Relaxed structures: AgAl

Films of AgAl with (100) faces were cut to different thicknesses. Each has the bulk's composition, and bare surfaces. The in-plane lattice was held at the bulk's, and all atoms relaxed.

The (100) surface of AgAl (C2/m), 4.1 Å film, relaxed in r2SCAN:
8
Lattice="8.1923 0 0 0 3.9344 0 0 0 15.0821" pbc="T T F"
Al 1.171 0 6.506
Ag 5.393 0 6.547
Ag 3.156 1.967 6.462
Al 7.395 1.967 6.681
Al 3.276 0 8.401
Ag 5.278 1.967 8.535
Ag 7.515 0 8.62
Al 1.308 1.967 8.576

The (100) surface of AgAl (C2/m), 4.1 Å film, relaxed in PBEsol:
8
Lattice="8.1326 0 0 0 3.9184 0 0 0 15.0821" pbc="T T F"
Al 1.185 0 6.488
Ag 5.323 0 6.548
Ag 3.124 1.959 6.517
Al 7.293 1.959 6.653
Al 3.3 0 8.43
Ag 5.271 1.959 8.534
Ag 7.47 0 8.565
Al 1.276 1.959 8.594

The (100) surface of AgAl (C2/m), 8.2 Å film, relaxed in r2SCAN:
16
Lattice="8.1923 0 0 0 3.9344 0 0 0 19.1573" pbc="T T F"
Al 1.346 0 6.514
Ag 5.511 0 6.524
Al 7.544 1.967 6.543
Ag 3.273 1.967 6.57
Al 3.457 0 8.501
Ag 5.489 1.967 8.524
Ag 7.696 0 8.595
Al 1.434 1.967 8.601
Ag 5.455 0 10.563
Al 3.524 1.967 10.557
Ag 7.661 1.967 10.633
Al 1.501 0 10.656
Al 3.612 0 12.644
Ag 7.639 0 12.633
Ag 1.685 1.967 12.587
Al 5.606 1.967 12.614

The (100) surface of AgAl (C2/m), 8.2 Å film, relaxed in PBEsol:
16
Lattice="8.1326 0 0 0 3.9184 0 0 0 19.1573" pbc="T T F"
Al 1.315 0 6.489
Al 7.405 1.959 6.534
Ag 5.421 0 6.556
Ag 3.232 1.959 6.618
Al 3.452 0 8.523
Ag 7.621 0 8.569
Al 1.396 1.959 8.589
Ag 5.45 1.959 8.555
Al 1.47 0 10.635
Ag 5.434 0 10.588
Al 3.526 1.959 10.568
Ag 7.604 1.959 10.603
Ag 1.69 1.959 12.539
Ag 7.634 0 12.602
Al 5.649 1.959 12.623
Al 3.607 0 12.668

The (100) surface of AgAl (C2/m), 12.2 Å film, relaxed in r2SCAN:
24
Lattice="8.1923 0 0 0 3.9344 0 0 0 23.2326" pbc="T T F"
Al 1.322 0 6.493
Ag 5.469 0 6.55
Ag 3.238 1.967 6.604
Al 7.504 1.967 6.578
Al 3.471 0 8.538
Ag 7.68 0 8.568
Al 1.41 1.967 8.575
Ag 5.472 1.967 8.555
Al 1.575 0 10.576
Ag 5.57 0 10.635
Al 3.621 1.967 10.589
Ag 7.751 1.967 10.61
Al 3.816 0 12.644
Ag 7.878 0 12.623
Ag 1.867 1.967 12.597
Al 5.862 1.967 12.656
Ag 1.965 0 14.678
Al 6.027 0 14.657
Al 3.966 1.967 14.695
Ag 7.95 1.967 14.665
Ag 4.199 0 16.629
Al 8.126 0 16.655
Ag 1.968 1.967 16.683
Al 6.115 1.967 16.739

The (100) surface of AgAl (C2/m), 12.2 Å film, relaxed in PBEsol:
24
Lattice="8.1326 0 0 0 3.9184 0 0 0 23.2326" pbc="T T F"
Al 1.291 0 6.472
Ag 5.377 0 6.581
Ag 3.196 1.959 6.647
Al 7.344 1.959 6.562
Ag 7.597 0 8.548
Al 3.459 0 8.556
Al 1.351 1.959 8.558
Ag 5.429 1.959 8.593
Al 1.515 0 10.565
Al 3.604 1.959 10.597
Ag 7.68 1.959 10.603
Ag 5.542 0 10.668
Al 3.779 0 12.636
Ag 7.836 0 12.63
Ag 1.841 1.959 12.564
Al 5.868 1.959 12.667
Ag 1.954 0 14.639
Al 6.032 0 14.675
Al 3.924 1.959 14.677
Ag 7.919 1.959 14.684
Ag 4.187 0 16.585
Al 0.039 0 16.671
Ag 2.006 1.959 16.651
Al 6.092 1.959 16.761
